Bi8Te3Se3 (C2/m)

The starting structure is that of Bi4Te3 (R-3m), with half of the Te replaced by Se in one ordered arrangement.

How was it computed?
Structure relaxed by PBE in the program VASP. Relaxed separately: the machine-learned potential PET-OMAD-S+D3(BJ).

Computing times, on virtual CPUs of a shared server
Method | k-points | One run
PBE (VASP) | 6×4×6 | 4.3 min on 12 CPUs
HSE06 (VASP) | 3×2×3 | 5.6 min on 12 CPUs
PET-OMAD-S+D3(BJ) | n/a | under 1 s on 1 CPU
One run is the wall time to compute the 14-atom cell from scratch, at fixed geometry with those k-points, plus any analysis of its bands, orbitals and charges, which differs between methods.

Where are the atoms?
The crystal is monoclinic (C2/m). Its primitive cell in extended XYZ format, in Å:
14
Lattice="0 4.4226 0 -0.6657 0 7.6096 14.1295 -2.2113 0.0001" pbc="T T T"
Se 0 0 0
Se 3.366 2.211 1.563
Se 10.098 0 6.047
Te 10.32 2.211 2.204
Te -0.333 2.211 3.805
Te 3.144 0 5.406
Bi 12.133 0 1.006
Bi 1.757 0 2.612
Bi 6.177 0 0.583
Bi 7.646 0 3.273
Bi 11.707 2.211 4.998
Bi 1.331 2.211 6.604
Bi 5.817 2.211 4.337
Bi 7.287 2.211 7.027

What does the calculation predict?
Property | PBE | PET-OMAD-S+D3(BJ)
Formation energy (eV/atom) | −0.216 | −0.218
Volume per atom (Å³) | 33.97 | 29.85
Bulk modulus (GPa) | n/a | 48

It has no band gap in PBE.

What is known of its stability?
At 0 K, PET-OMAD-S+D3(BJ) finds no imaginary vibration in a supercell of 28 atoms.